Relaxed structures: TaWS4

Sheets with different numbers of (100) layers were taken from layered TaWS4, stacked as in the bulk. Indices refer to the conventional cell of the ordered crystal (Pmma). On the hexagonal axes of the simpler crystal in which Ta and W aren't told apart, (100) is of the type {0001}. Each sheet stands free in vacuum, and its atoms and in-plane lattice relaxed.

A sheet of TaWS4 (Pmma), 1 layer, relaxed in PBE+D3(BJ):
6
Lattice="3.2453 0 0 0 5.6332 0 0 0 16.1472" pbc="T T F"
S 1.623 1.898 6.501
S 0 4.667 6.528
Ta 0 0.959 8.074
W 1.623 3.739 8.074
S 1.623 1.898 9.646
S 0 4.667 9.619

A sheet of TaWS4 (Pmma), 2 layers, relaxed in PBE+D3(BJ):
12
Lattice="3.2394 0 0 0 5.6216 0 0 0 22.1543" pbc="T T F"
S 1.62 1.895 6.499
S 0 4.657 6.526
Ta 0 0.955 8.075
W 1.62 3.734 8.078
S 1.62 1.894 9.646
S 0 4.659 9.619
S 0 0.962 12.535
S 1.62 3.728 12.509
W 1.62 1.888 14.076
Ta 0 4.666 14.079
S 0 0.965 15.628
S 1.62 3.726 15.655

A sheet of TaWS4 (Pmma), 4 layers, relaxed in PBE+D3(BJ):
24
Lattice="3.2361 0 0 0 5.6155 0 0 0 34.1683" pbc="T T F"
S 1.618 1.893 6.506
S 0 4.651 6.534
Ta 0 0.954 8.084
W 1.618 3.728 8.088
S 0 4.654 9.63
S 1.618 1.891 9.656
S 0 0.963 12.54
S 1.618 3.723 12.514
W 1.618 1.885 14.087
Ta 0 4.664 14.086
S 0 0.963 15.632
S 1.618 3.723 15.658
S 1.618 1.892 18.511
S 0 4.653 18.536
Ta 0 0.952 20.082
W 1.618 3.731 20.082
S 0 4.652 21.629
S 1.618 1.893 21.655
S 0 0.962 24.539
S 1.618 3.725 24.513
W 1.618 1.887 26.081
Ta 0 4.661 26.084
S 0 0.965 27.635
S 1.618 3.723 27.662
